Relaxed structures from a DFT study of Na on Ga's site in Ga2O3 (C2/m)

They can include metastable forms and reference structures, such as a clean host or a free molecule. Learned potentials proposed many of the starting structures, and made any amorphous part.

A periodic cell (Ga31NaO48, charge -2), relaxed in r2SCAN:
80
Lattice="7.5168 1.5199 -5.6385 -6.1282 7.5993 -0.0024 4.7396 7.5993 5.6432" pbc="T T T"
O 3.413 6.083 -5.287
Ga 5.304 3.049 -4.586
Ga 5.301 6.075 -4.603
O 7.104 3.151 -4.33
O 0.969 7.477 -4.314
Ga 8.181 4.518 -3.998
Ga 2.061 6.122 -3.974
Na 2.182 9.114 -3.944
O 4.957 7.599 -3.452
O 4.886 1.518 -3.444
O 4.869 4.585 -3.423
O 2.579 3.04 -2.198
O 2.578 6.086 -2.19
O 8.672 7.603 -2.226
O 2.572 12.151 -2.221
O 2.775 9.119 -1.975
Ga 5.427 4.559 -1.676
Ga -0.675 6.079 -1.695
Ga 5.373 7.602 -1.668
Ga -0.664 9.128 -1.711
Ga 5.376 10.625 -1.661
O 0.318 4.56 -1.378
O 6.412 6.087 -1.396
O 0.313 7.603 -1.382
O 6.396 9.112 -1.378
O 0.317 10.65 -1.386
O 6.398 12.144 -1.364
Ga 2.25 1.495 -1.059
Ga 8.327 6.066 -1.079
Ga 8.317 9.113 -1.052
Ga 2.221 4.563 -1.042
Ga 2.234 7.624 -1.029
Ga 2.234 10.619 -1.041
O -1.983 6.028 -0.381
O 10.184 9.119 -0.374
O -1.968 9.179 -0.382
O 4.058 13.648 -0.389
O 4.102 4.568 -0.349
O 4.131 7.562 -0.273
O 4.124 10.674 -0.28
O -3.941 7.607 0.164
O 8.156 7.591 0.321
O 2.029 12.15 0.343
O 2.047 3.055 0.357
O 2.039 6.084 0.369
O 8.151 10.639 0.357
O 2.031 9.114 0.46
Ga -2.231 7.601 1.002
Ga -2.206 10.645 1.033
Ga 3.913 15.186 1.047
Ga 3.927 6.086 1.082
Ga 3.91 9.121 1.095
Ga 3.934 12.161 1.055
O -0.307 4.561 1.373
O 5.843 6.07 1.36
O -0.322 7.599 1.366
O 5.832 9.13 1.371
O -0.302 10.657 1.384
O 5.836 12.154 1.412
Ga 0.674 6.077 1.642
Ga 6.822 7.602 1.621
Ga 0.656 9.121 1.686
Ga 6.833 10.644 1.678
Ga 0.718 12.161 1.661
O 3.575 4.563 2.214
O -2.54 9.127 2.189
O 3.559 10.651 2.242
O 3.48 13.642 2.209
O 3.585 7.597 2.259
O 1.147 12.16 3.437
O 1.225 15.199 3.351
O 1.129 9.124 3.452
Ga 4.065 7.606 4.046
Ga 4.045 10.641 4.014
Ga -2.087 12.163 3.993
O 5.067 9.132 4.229
O -1.071 13.674 4.227
Ga 0.788 10.654 4.608
Ga 0.847 13.711 4.583
O 2.665 10.666 5.261

A periodic cell (Ga31NaO48, atomic moments summing to 1.7 μB), relaxed in r2SCAN:
80
Lattice="7.5168 1.5199 -5.6385 -6.1282 7.5993 -0.0024 4.7396 7.5993 5.6432" pbc="T T T"
O 3.429 6.084 -5.286
Ga 5.218 3.051 -4.626
Ga 5.323 6.081 -4.61
O 7.133 3.174 -4.4
O 1.002 7.472 -4.388
Ga 2.132 6.055 -3.966
Na 2.265 9.123 -3.928
O 4.961 1.52 -3.466
O 4.951 7.594 -3.46
O 4.918 4.561 -3.441
O 2.561 3.021 -2.201
O 2.589 6.088 -2.197
O 8.671 7.605 -2.221
O 2.579 12.143 -2.217
O 2.761 9.12 -1.957
Ga 5.423 4.56 -1.672
Ga -0.662 6.071 -1.687
Ga 5.366 7.601 -1.673
Ga -0.653 9.128 -1.703
Ga 5.368 10.627 -1.667
O 0.349 7.599 -1.486
O 0.349 10.655 -1.491
O 0.327 4.551 -1.378
O 6.403 6.087 -1.388
O 6.378 9.113 -1.375
O 6.387 12.15 -1.375
Ga 2.277 1.481 -1.059
Ga 8.307 6.07 -1.081
Ga 8.283 9.118 -1.068
Ga 2.227 4.552 -1.045
Ga 2.24 7.617 -0.998
Ga 2.233 10.623 -1.001
O 4.101 4.562 -0.358
O -1.964 6.017 -0.383
O 10.164 9.12 -0.351
O -1.948 9.184 -0.39
O 4.044 13.671 -0.375
O 4.13 7.561 -0.269
O 4.121 10.679 -0.277
O -3.915 7.604 0.154
O 8.119 7.597 0.312
O 2.027 12.153 0.344
O 2.063 3.042 0.352
O 2.036 6.088 0.356
O 8.11 10.638 0.353
O 2.027 9.112 0.466
Ga -2.21 7.599 1.005
Ga -2.186 10.643 1.03
Ga 3.832 15.186 1.015
Ga 3.92 6.082 1.071
Ga 3.897 9.12 1.09
Ga 3.93 12.158 1.053
O -0.308 7.604 1.328
O -0.288 10.656 1.347
O -0.288 4.564 1.376
O 5.816 6.058 1.402
O 5.794 9.124 1.415
O 5.833 12.163 1.406
Ga 0.685 6.093 1.646
Ga 6.786 7.595 1.61
Ga 0.749 3.073 1.655
Ga 0.659 9.124 1.694
Ga 6.799 10.633 1.679
Ga 0.713 12.16 1.664
O 3.566 4.564 2.214
O -2.548 9.127 2.179
O 3.561 10.65 2.25
O 3.534 13.671 2.198
O 3.591 7.592 2.273
O 1.195 15.2 3.337
O 1.137 12.175 3.443
O 1.129 9.129 3.458
Ga 4.026 7.6 4.046
Ga 4.027 10.654 4.013
Ga -2.115 12.152 3.987
O 5.012 9.127 4.428
O -1.123 13.67 4.414
Ga 0.77 10.659 4.597
Ga 0.873 13.721 4.582
O 2.657 10.646 5.272

A periodic cell (Ga31NaO48, charge +2), relaxed in r2SCAN:
80
Lattice="7.5168 1.5199 -5.6385 -6.1282 7.5993 -0.0024 4.7396 7.5993 5.6432" pbc="T T T"
O 3.432 6.13 -5.248
Ga 5.201 3.027 -4.631
Ga 5.328 6.065 -4.591
O 7.234 2.719 -4.305
O 1.094 7.916 -4.299
Ga 8.258 4.415 -3.94
Ga 2.131 6.216 -3.943
O 4.78 1.545 -3.461
O 4.954 4.531 -3.442
O 4.998 7.618 -3.427
O 1.211 9.112 -3.442
Na 3.321 9.166 -3.199
O 2.567 3.026 -2.188
O 2.541 6.169 -2.167
O 8.694 7.574 -2.201
O 2.561 12.058 -2.165
Ga 5.405 4.548 -1.665
Ga -0.661 6.077 -1.679
Ga -0.703 9.138 -1.744
Ga 5.465 7.568 -1.642
Ga 5.481 10.659 -1.643
O 0.344 7.632 -1.451
O 0.348 10.638 -1.461
O 0.325 4.554 -1.387
O 6.435 6.041 -1.367
O 6.426 9.108 -1.373
O 6.432 12.184 -1.358
Ga 8.316 9.134 -1.081
Ga 2.218 1.458 -1.02
Ga 2.213 4.5 -1.04
Ga 8.332 6.103 -1.032
Ga 2.102 7.432 -0.786
Ga 2.099 10.815 -0.769
O 4.083 4.568 -0.351
O -1.935 6.012 -0.353
O 4.031 7.665 -0.417
O 10.163 9.13 -0.375
O -1.941 9.177 -0.375
O 4.045 10.602 -0.414
O 4.093 13.699 -0.335
O -3.932 7.603 0.27
O 8.116 7.603 0.319
O 2.002 9.129 0.259
O 8.11 10.679 0.323
O 2.042 2.981 0.387
O 2.029 5.989 0.426
O 2.035 12.247 0.45
Ga -2.095 7.586 0.888
Ga 3.96 9.136 1.039
Ga -2.177 10.616 1.04
Ga 3.809 15.257 1.02
Ga 3.932 6.051 1.111
Ga 3.974 12.225 1.088
O -0.218 7.551 1.309
O -0.249 10.669 1.328
O -0.281 4.41 1.409
O 5.814 6.12 1.365
O 5.836 9.183 1.36
O 5.87 12.279 1.396
Ga 0.651 5.972 1.702
Ga 6.812 7.652 1.658
Ga 0.68 9.118 1.665
Ga 6.83 10.706 1.686
Ga 0.661 12.215 1.753
O 3.583 4.522 2.219
O 3.564 7.622 2.194
O -2.49 9.072 2.205
O 3.576 10.674 2.174
O 3.626 13.751 2.198
O 1.165 9.142 3.418
O 1.21 15.197 3.388
O 1.187 12.198 3.492
Ga 4.043 7.617 4.003
Ga 4.038 10.645 3.967
Ga -2.087 12.174 3.992
O 5.027 9.136 4.296
O -1.106 13.689 4.297
Ga 0.814 10.666 4.606
Ga 0.825 13.749 4.645
O 2.713 10.613 5.301

A periodic cell (Ga31NaO48, charge +4), relaxed in r2SCAN:
80
Lattice="7.5168 1.5199 -5.6385 -6.1282 7.5993 -0.0024 4.7396 7.5993 5.6432" pbc="T T T"
O 3.498 6.094 -5.291
Ga 5.04 3.083 -4.673
Ga 5.522 6.109 -4.711
Ga 2.795 5.274 -3.797
Na 3.141 7.789 -3.832
O 1.035 8.039 -3.82
O 4.885 1.651 -3.469
O 5.186 7.61 -3.475
O 1.464 9.265 -3.499
O 4.719 4.648 -3.438
O 2.336 9.207 -2.41
O 2.516 3.045 -2.278
O 2.557 6.081 -2.191
O 8.662 7.651 -2.195
O 2.571 12.211 -2.076
Ga 5.377 4.64 -1.654
Ga -0.664 6.112 -1.721
Ga -0.724 9.217 -1.712
Ga 5.376 10.705 -1.7
Ga 5.448 7.655 -1.643
O 0.296 10.738 -1.504
O 6.382 12.226 -1.454
O 0.269 4.572 -1.387
O 0.302 7.684 -1.441
O 6.396 9.201 -1.409
O 6.392 6.119 -1.323
Ga 2.187 1.484 -1.072
Ga 8.277 9.181 -1.107
Ga 2.146 4.521 -1.034
Ga 8.293 6.166 -0.98
Ga 2.125 7.518 -0.931
Ga 2.12 10.801 -0.897
O -1.951 6.077 -0.392
O 3.996 7.659 -0.446
O -1.997 9.187 -0.408
O 4.035 10.662 -0.392
O 4.054 4.589 -0.341
O 10.171 9.179 -0.328
O 4.081 13.784 -0.315
O -3.971 7.612 0.202
O 2.061 3.014 0.266
O 8.072 7.657 0.337
O 1.979 9.174 0.262
O 8.006 10.703 0.328
O 1.962 6.081 0.361
O 2.035 12.25 0.423
Ga -2.127 10.631 0.945
Ga -2.169 7.669 0.951
Ga 3.834 9.138 1.017
Ga 3.768 15.303 1.004
Ga 3.829 6.076 1.053
Ga 3.984 12.238 1.052
O -0.275 7.694 1.28
O 5.697 8.982 1.296
O -0.279 10.69 1.34
O -0.148 4.5 1.442
O 5.7 6.029 1.436
O 5.903 12.128 1.359
Ga 6.739 7.528 1.636
Ga 6.627 10.457 1.636
Ga 0.618 6.164 1.692
Ga 0.712 9.187 1.671
Ga 0.692 12.197 1.702
Ga 1.355 3.475 1.852
O 3.278 4.478 2.197
O 3.455 7.604 2.187
O -2.603 9.154 2.151
O 3.59 10.68 2.18
O 3.653 13.794 2.161
O 1.23 15.216 3.338
O 1.193 9.197 3.435
O 1.218 12.215 3.451
Ga 3.996 7.621 3.968
Ga 4.037 10.631 3.972
Ga -2.16 12.207 3.97
O 5.006 9.111 4.312
O -1.138 13.7 4.305
Ga 0.752 10.72 4.548
Ga 0.824 13.752 4.543
O 2.75 10.595 5.365

A periodic cell (Ga31NaO48, charge -1, atomic moments summing to 0.9 μB), relaxed in r2SCAN:
80
Lattice="7.5168 1.5199 -5.6385 -6.1282 7.5993 -0.0024 4.7396 7.5993 5.6432" pbc="T T T"
O 3.417 6.084 -5.292
Ga 5.275 3.057 -4.602
Ga 5.307 6.083 -4.607
O 7.117 3.159 -4.356
O 0.983 7.481 -4.333
Ga 8.208 4.549 -3.996
Ga 2.088 6.098 -3.975
Na 2.211 9.121 -3.943
O 4.924 1.522 -3.454
O 4.95 7.602 -3.456
O 4.888 4.58 -3.432
O 2.573 3.037 -2.205
O 2.577 6.09 -2.195
O 8.673 7.607 -2.224
O 2.569 12.152 -2.22
O 2.76 9.122 -1.971
Ga 5.421 4.564 -1.674
Ga -0.674 6.079 -1.692
Ga 5.375 7.603 -1.673
Ga -0.668 9.13 -1.703
Ga 5.377 10.629 -1.668
O 0.317 4.56 -1.381
O 6.408 6.088 -1.389
O 0.325 7.605 -1.426
O 6.391 9.115 -1.382
O 0.324 10.654 -1.428
O 6.395 12.148 -1.372
Ga 2.251 1.496 -1.064
Ga 8.318 6.074 -1.079
Ga 8.307 9.118 -1.057
Ga 2.219 4.56 -1.047
Ga 2.225 7.612 -1.01
Ga 2.222 10.635 -1.02
O 4.096 4.57 -0.354
O -1.982 6.031 -0.384
O 10.183 9.122 -0.366
O -1.97 9.181 -0.386
O 4.057 13.659 -0.383
O 4.121 7.573 -0.286
O 4.114 10.671 -0.293
O -3.94 7.607 0.156
O 8.143 7.597 0.319
O 2.026 12.16 0.344
O 2.049 3.052 0.35
O 2.035 6.085 0.365
O 2.026 9.118 0.449
O 8.139 10.639 0.353
Ga -2.228 7.603 0.999
Ga -2.204 10.645 1.032
Ga 3.884 15.188 1.031
Ga 3.92 6.086 1.074
Ga 3.905 9.124 1.089
Ga 3.927 12.163 1.052
O -0.318 7.603 1.345
O -0.304 4.565 1.374
O 5.827 6.072 1.376
O 5.816 9.133 1.38
O -0.3 10.659 1.362
O 5.83 12.161 1.403
Ga 0.675 6.085 1.645
Ga 6.806 7.605 1.614
Ga 0.654 9.125 1.686
Ga 6.819 10.645 1.673
Ga 0.709 12.166 1.66
O 3.566 4.564 2.209
O -2.549 9.126 2.184
O 3.556 10.654 2.236
O 3.504 13.66 2.202
O 3.583 7.598 2.256
O 1.215 15.203 3.344
O 1.143 12.165 3.436
O 1.133 9.127 3.45
Ga 4.051 7.605 4.036
Ga 4.036 10.649 4.005
Ga -2.098 12.157 3.983
O 5.047 9.134 4.284
O -1.092 13.671 4.29
Ga 0.783 10.656 4.601
Ga 0.853 13.714 4.577
O 2.665 10.662 5.265

A periodic cell (Ga31NaO48, charge +1, atomic moments summing to 0.9 μB), relaxed in r2SCAN:
80
Lattice="7.5168 1.5199 -5.6385 -6.1282 7.5993 -0.0024 4.7396 7.5993 5.6432" pbc="T T T"
O 3.43 6.09 -5.288
Ga 5.393 3.065 -4.588
Ga 5.306 6.098 -4.6
O 7.204 3.072 -4.267
O 1.174 7.671 -4.065
Ga 8.142 4.56 -3.995
Ga 2.229 6.039 -3.917
Na 2.933 9.624 -3.526
O 4.887 1.53 -3.446
O 4.879 4.597 -3.434
O 4.87 7.658 -3.442
O 1.331 8.401 -2.908
O 2.592 3.003 -2.212
O 8.744 7.622 -2.192
O 2.556 12.16 -2.185
O 2.536 6.042 -2.129
Ga 5.408 4.575 -1.68
Ga -0.698 6.012 -1.653
Ga 5.435 7.609 -1.696
Ga -0.655 9.125 -1.719
Ga 5.466 10.643 -1.678
O 0.315 4.511 -1.389
O 6.423 6.091 -1.382
O 6.447 9.119 -1.391
O 0.334 10.659 -1.407
O 6.446 12.153 -1.37
O 0.236 7.549 -1.189
Ga 2.23 1.463 -1.075
Ga 8.337 6.136 -1.058
Ga 8.356 9.16 -1.057
Ga 2.208 4.456 -1.022
Ga 2.133 7.426 -0.874
Ga 2.114 10.861 -0.818
O 4.03 7.671 -0.441
O 10.228 9.096 -0.35
O -1.947 9.183 -0.374
O 4.038 10.615 -0.442
O 4.099 4.572 -0.342
O -1.983 6.017 -0.347
O 4.119 13.697 -0.315
O -3.942 7.608 0.174
O 1.998 9.137 0.22
O 8.138 7.6 0.319
O 8.198 10.647 0.333
O 2.041 3.041 0.379
O 2.038 6.033 0.431
O 2.038 12.259 0.447
Ga -2.153 7.598 0.922
Ga 3.949 9.13 1.003
Ga -2.198 10.625 1.029
Ga 3.836 15.258 1.024
Ga 3.919 6.044 1.097
Ga 3.988 12.219 1.082
O 5.835 9.155 1.31
O -0.324 4.599 1.414
O 5.802 6.104 1.35
O -0.283 7.614 1.406
O -0.271 10.664 1.361
O 5.887 12.18 1.381
Ga 6.803 7.625 1.619
Ga 0.704 9.141 1.649
Ga 0.682 6.083 1.713
Ga 6.882 10.635 1.655
Ga 0.658 12.205 1.729
O 3.591 4.531 2.23
O 3.571 7.618 2.176
O -2.569 9.093 2.195
O 3.57 10.661 2.15
O 3.66 13.739 2.211
O 1.228 15.18 3.336
O 1.217 9.144 3.406
O 1.182 12.193 3.464
Ga 4.052 7.597 3.984
Ga 4.033 10.605 3.953
Ga -2.075 12.15 3.998
O 5.055 9.109 4.187
O -1.111 13.673 4.336
Ga 0.843 10.654 4.602
Ga 0.821 13.733 4.599
O 2.709 10.657 5.266

A periodic cell (Ga31NaO48, charge +3, atomic moments summing to 0.8 μB), relaxed in r2SCAN:
80
Lattice="7.5168 1.5199 -5.6385 -6.1282 7.5993 -0.0024 4.7396 7.5993 5.6432" pbc="T T T"
O 3.452 6.096 -5.283
Ga 5.267 3.061 -4.643
Ga 5.323 6.09 -4.605
O 7.231 3.027 -4.279
O 1.12 7.618 -4.06
Ga 8.237 4.595 -3.972
Ga 2.267 5.991 -3.915
O 4.872 1.543 -3.477
O 4.923 4.564 -3.444
O 4.902 7.647 -3.438
Na 3.02 9.491 -3.382
O 1.225 8.327 -2.942
O 2.57 2.99 -2.196
O 8.728 7.615 -2.194
O 2.567 12.118 -2.184
O 2.547 6.07 -2.125
Ga 5.414 4.572 -1.674
Ga -0.704 6.008 -1.668
Ga 5.455 7.594 -1.683
Ga -0.757 9.184 -1.732
Ga 5.472 10.653 -1.66
O 0.371 10.638 -1.535
O 0.32 4.528 -1.378
O 6.433 6.072 -1.384
O 0.307 7.615 -1.355
O 6.442 9.118 -1.41
O 6.446 12.167 -1.374
Ga 8.332 6.122 -1.054
Ga 8.326 9.153 -1.07
Ga 2.212 1.46 -1.034
Ga 2.219 4.462 -1.02
Ga 2.199 7.415 -0.807
Ga 2.114 10.841 -0.796
O -1.968 6.043 -0.352
O 4.066 7.66 -0.413
O -1.968 9.164 -0.364
O 4.045 10.613 -0.425
O 4.105 4.553 -0.347
O 10.205 9.115 -0.342
O 4.099 13.698 -0.322
O -3.975 7.597 0.224
O 2.009 9.123 0.211
O 8.104 7.6 0.313
O 8.147 10.653 0.319
O 2.053 3.02 0.382
O 2.046 6.008 0.438
O 2.042 12.251 0.445
Ga -2.156 7.588 0.934
Ga 3.959 9.132 1.021
Ga -2.178 10.624 1.048
Ga 3.778 15.251 0.984
Ga 3.936 6.035 1.117
Ga 3.99 12.21 1.071
O -0.233 7.598 1.236
O -0.248 10.661 1.307
O -0.308 4.565 1.411
O 5.806 6.091 1.374
O 5.826 9.141 1.354
O 5.882 12.178 1.39
Ga 6.797 7.613 1.642
Ga 0.708 9.136 1.642
Ga 0.682 6.069 1.712
Ga 6.854 10.624 1.67
Ga 0.67 12.197 1.736
O 3.581 4.521 2.234
O 3.575 7.62 2.193
O -2.533 9.079 2.197
O 3.58 10.658 2.167
O 3.662 13.756 2.201
O 1.199 9.134 3.397
O 1.21 15.192 3.371
O 1.197 12.198 3.473
Ga 4.031 7.594 3.993
Ga 4.028 10.625 3.962
Ga -2.082 12.157 4.003
O 4.997 9.116 4.4
O -1.123 13.679 4.372
Ga 0.83 10.655 4.583
Ga 0.813 13.732 4.616
O 2.706 10.636 5.281

A periodic cell (Ga31NaO48, charge -2), relaxed in r2SCAN:
80
Lattice="7.5168 1.5199 -5.6385 -6.1282 7.5993 -0.0024 4.7396 7.5993 5.6432" pbc="T T T"
O 3.402 6.026 -5.304
Ga 5.34 3.029 -4.594
Ga 5.314 6.1 -4.586
O 1.115 7.599 -4.253
O 7.245 3.041 -4.244
Ga 8.246 4.56 -3.961
Ga 2.123 6.087 -3.966
Ga 2.153 9.12 -3.998
O 4.982 1.515 -3.44
O 4.961 4.523 -3.439
O 4.748 7.385 -3.343
O 2.53 3.045 -2.228
O 2.501 6.069 -2.18
O 8.735 7.585 -2.172
O 2.553 9.116 -2.199
O 2.53 12.182 -2.176
Ga 5.44 4.57 -1.67
Ga 5.399 7.581 -1.693
Ga -0.708 9.144 -1.65
Ga 5.406 10.643 -1.704
Ga -0.716 6.077 -1.647
O 0.294 4.557 -1.382
O 0.277 7.609 -1.366
O 6.408 9.112 -1.402
O 0.32 10.654 -1.373
O 6.433 12.141 -1.357
O 6.433 6.086 -1.333
Ga 8.332 9.119 -1.058
Ga 2.225 1.503 -1.035
Ga 2.199 4.547 -1.044
Ga 8.333 6.087 -1.022
Ga 2.189 7.6 -1.036
Ga 2.221 10.643 -1.047
O 4.101 4.588 -0.369
O -2.06 5.901 -0.431
O 10.245 9.11 -0.351
O -2.061 9.289 -0.44
O 4.109 13.672 -0.353
O 4.087 7.609 -0.342
O 4.101 10.648 -0.339
O -4.251 7.594 0.2
O 2.004 3.082 0.328
O 2.055 6.074 0.354
O 8.184 7.603 0.36
O 2.059 9.144 0.353
O 8.171 10.61 0.356
O 2.045 12.166 0.375
Ga 3.933 6.085 1.032
Ga 3.934 9.122 1.043
Ga -2.217 10.605 1.035
Na -2.23 7.594 1.06
Ga 3.938 12.165 1.052
Ga 3.957 15.2 1.051
O -0.282 4.561 1.412
O 5.842 6.083 1.366
O -0.161 7.595 1.44
O 5.842 9.116 1.352
O -0.293 10.623 1.381
O 5.841 12.169 1.373
Ga 6.826 10.644 1.649
Ga 0.735 6.078 1.683
Ga 6.842 7.599 1.656
Ga 0.732 9.113 1.678
Ga 0.686 12.148 1.66
O 3.576 4.579 2.183
O 3.579 7.605 2.208
O 3.575 10.645 2.205
O 3.589 13.685 2.201
O -2.775 9.322 2.289
O 1.15 12.139 3.422
O 1.216 15.192 3.403
O 1.215 9.133 3.46
Ga 4.073 7.588 3.986
Ga 4.035 10.643 3.986
Ga -2.086 12.129 3.953
O 5.041 9.129 4.215
O -1.088 13.647 4.219
Ga 0.82 10.64 4.608
Ga 0.838 13.683 4.611
O 2.714 10.603 5.299

A periodic cell (Ga31NaO48), relaxed in r2SCAN:
80
Lattice="7.5168 1.5199 -5.6385 -6.1282 7.5993 -0.0024 4.7396 7.5993 5.6432" pbc="T T T"
Ga 5.375 5.98 -4.755
Ga 5.354 3.001 -4.634
O 7.341 2.978 -4.292
O 1.045 7.631 -4.256
O 3.53 7.985 -4.206
Ga 2.203 6.191 -4.023
Ga 2.003 9.072 -3.669
O 5.005 4.532 -3.503
O 4.744 7.48 -3.471
O 4.957 1.535 -3.445
O 2.573 3.207 -2.352
O 2.563 6.183 -2.201
O 8.706 7.592 -2.184
O 2.497 12.199 -2.174
O 2.584 9.163 -1.988
Ga 5.307 10.682 -1.761
Ga 5.418 4.591 -1.714
Ga -0.689 6.106 -1.695
Ga -0.719 9.178 -1.661
Ga 5.329 7.656 -1.621
O 6.366 6.158 -1.452
O 6.348 9.158 -1.473
O 0.33 4.61 -1.394
O 0.269 7.649 -1.375
O 0.307 10.683 -1.398
O 6.41 12.127 -1.429
Ga 2.276 1.73 -1.269
Ga 2.233 4.659 -1.083
Ga 8.301 9.108 -1.078
Ga 8.302 6.111 -1.047
Ga 2.156 7.626 -0.912
Ga 2.201 10.705 -0.946
O -2.074 5.885 -0.486
O -2.13 9.317 -0.5
O 4.112 4.629 -0.379
O 10.251 9.106 -0.36
O 4.086 13.705 -0.365
O 4.078 7.639 -0.279
O 4.108 10.695 -0.31
O 8.194 13.478 0.238
O 2.004 3.131 0.26
O 8.175 10.589 0.3
O 2.06 6.099 0.372
O 8.135 7.622 0.351
O 2.053 9.177 0.447
O 2.02 12.201 0.352
Na -2.207 7.673 0.907
Ga -2.261 10.652 1.025
Ga 3.955 12.212 1.046
Ga 3.909 15.212 1.021
Ga 3.94 6.109 1.068
Ga 3.937 9.161 1.093
O -0.35 10.59 1.324
O 5.859 12.286 1.335
O -0.285 4.534 1.38
O 5.855 6.099 1.386
O -0.19 7.564 1.384
O 5.865 9.146 1.394
Ga 6.798 10.732 1.53
Ga 0.632 12.113 1.581
Ga 0.782 3.019 1.668
Ga 0.713 6.063 1.679
Ga 6.845 7.616 1.702
Ga 0.673 9.087 1.682
O 3.588 4.615 2.209
O -2.886 9.323 2.215
O 3.646 10.69 2.222
O 3.517 13.716 2.191
O 3.644 7.623 2.259
O 1.177 12.02 3.315
O 1.212 9.081 3.429
O 1.136 15.189 3.53
Ga 4.118 7.59 4.028
Ga 4.123 10.659 3.98
Ga -2.075 12.15 3.984
O 5.128 9.125 4.288
O -1.012 13.653 4.344
Ga 0.805 10.547 4.544
Ga 0.898 13.472 4.456
O 2.777 10.539 5.245

A periodic cell (Ga31NaO48, charge +2, atomic moments summing to 1.7 μB), relaxed in r2SCAN:
80
Lattice="7.5168 1.5199 -5.6385 -6.1282 7.5993 -0.0024 4.7396 7.5993 5.6432" pbc="T T T"
O 3.55 6.182 -5.191
Ga 5.391 5.759 -4.592
Ga 5.221 2.917 -4.546
O 7.124 3.002 -4.237
O 1.034 7.517 -4.243
Ga 8.228 4.454 -3.98
Ga 2.11 6.039 -3.998
Ga 1.98 9.069 -3.978
O 4.857 1.411 -3.415
O 4.853 4.463 -3.385
O 2.504 3.019 -2.202
O 2.552 6.09 -2.217
O 8.745 7.562 -2.216
O 2.633 9.084 -2.246
O 2.673 12.043 -2.228
Ga -0.46 6.138 -1.938
Ga 5.416 4.572 -1.63
Ga -0.785 9.131 -1.618
O 6.412 9.095 -1.483
Ga 5.463 10.665 -1.492
O 6.455 6.082 -1.45
O 0.316 7.66 -1.361
O 0.291 10.635 -1.416
O 0.285 4.594 -1.346
O 6.451 12.197 -1.267
Ga 8.359 9.137 -1.167
Ga 2.212 4.559 -1.056
Ga 8.371 6.021 -1.129
Ga 2.233 7.601 -1.055
Ga 2.183 10.57 -1.039
Ga 2.207 1.524 -0.913
O -2.063 6.204 -0.839
Ga 5.867 7.584 -0.582
O 4.08 4.623 -0.351
O 4.066 13.654 -0.395
O 10.175 9.088 -0.33
O -2.066 9.261 -0.307
O 4.084 10.611 -0.285
O 4.07 7.604 -0.246
O 1.988 6.081 0.34
O -4.252 7.566 0.345
O 8.013 7.605 0.269
O 2.024 9.131 0.331
O 8.139 10.641 0.337
O 2.001 12.145 0.309
O 2 3.07 0.359
O -1.527 5.972 0.373
Ga -2.187 10.711 0.984
Ga 3.891 12.134 0.999
Ga 3.907 15.166 0.955
Ga 3.825 6.129 1.107
Ga 3.85 9.126 1.126
O 5.863 6.215 1.273
O 5.856 9.038 1.256
O -0.304 10.68 1.401
O 5.807 12.144 1.403
O -0.305 4.449 1.597
Na -2.446 7.542 1.616
O -0.26 7.628 1.564
Ga 0.697 9.148 1.636
Ga 0.682 12.223 1.642
Ga 0.659 6.065 1.655
Ga 6.812 10.614 1.665
Ga 6.977 7.636 1.836
O 3.471 13.673 2.092
O 3.582 4.608 2.181
O 3.539 10.662 2.225
O 3.498 7.634 2.272
O -2.757 9.505 2.454
O 1.211 9.163 3.414
O 1.068 12.228 3.451
O 1.169 15.229 3.558
Ga -2.111 12.137 3.94
Ga 4.018 7.635 4.022
Ga 4.069 10.658 3.969
O 5.03 9.138 4.274
O -1.184 13.677 4.267
Ga 0.832 10.651 4.546
Ga 0.649 13.723 4.68
O 2.702 10.61 5.257

A periodic cell (Ga31NaO48, charge +4, atomic moments summing to 3.5 μB), relaxed in r2SCAN:
80
Lattice="7.5168 1.5199 -5.6385 -6.1282 7.5993 -0.0024 4.7396 7.5993 5.6432" pbc="T T T"
O 3.643 6.123 -5.535
Ga 5.228 2.964 -4.705
Ga 5.372 5.824 -4.529
O 7.131 3.066 -4.307
Ga 2.613 6.39 -3.991
O 1.093 7.52 -4.046
O 4.861 4.376 -3.45
O 4.598 7.133 -3.386
O -0.921 9.012 -3.373
Ga 1.132 9.203 -3.234
Ga 0.34 6.053 -2.442
O 2.659 3.126 -2.274
O 2.67 12.051 -2.285
O 2.349 6.145 -2.153
O 8.706 7.544 -2.248
O 2.587 9.076 -2.137
Ga 5.469 4.397 -1.707
Ga 5.391 7.435 -1.722
O 6.383 9.028 -1.74
Ga 5.502 10.636 -1.562
O 6.465 5.944 -1.456
Ga -0.884 8.963 -1.476
O 0.351 10.434 -1.505
O 0.361 4.607 -1.312
O 6.501 12.154 -1.347
Ga 2.219 1.676 -1.203
O 0.3 7.555 -1.192
Ga 8.349 6.031 -1.107
Ga 8.296 9.045 -1.108
Ga 2.282 4.56 -0.99
Ga 2.314 10.597 -0.983
Ga 2.314 7.637 -0.86
O 4.171 4.555 -0.387
O 4.092 13.635 -0.426
O 4.199 7.589 -0.315
O 10.227 9.065 -0.346
O -2.208 9.158 -0.287
O 4.19 10.646 -0.286
O 2.061 12.115 0.247
O 2.024 3.11 0.315
O 8.164 7.596 0.299
O 8.136 10.587 0.281
O 2.161 6.073 0.375
O 2.158 9.151 0.413
O -4.153 6.953 0.511
O -4.523 8.142 0.588
Ga 3.926 15.11 0.915
Ga -2.22 10.699 1.009
Ga 3.987 12.173 0.996
Ga 4.03 6.117 1.076
Ga 4.044 9.15 1.129
O -0.109 7.551 1.156
O 5.951 9.196 1.343
O -0.305 10.556 1.295
O -0.307 4.537 1.369
O 5.926 6.094 1.427
Na -2.237 7.592 1.429
Ga 0.7 12.098 1.499
O 5.958 12.437 1.489
Ga 0.715 2.993 1.601
Ga 0.809 5.992 1.608
Ga 0.795 9.116 1.643
Ga 6.834 10.816 1.623
Ga 6.891 7.647 1.653
O 3.573 13.673 2.146
O 3.636 4.605 2.17
O 3.655 7.631 2.224
O 3.679 10.7 2.206
O -2.845 9.47 2.433
O 1.264 12.034 3.252
O 1.205 9.034 3.405
O 1.201 15.178 3.501
Ga -2.085 12.102 3.934
Ga 4.052 7.631 4
Ga 4.094 10.73 3.979
O 5.075 9.155 4.241
Ga 0.694 13.502 4.192
O -1.14 13.655 4.31
Ga 0.884 10.576 4.501
O 2.742 10.584 5.254
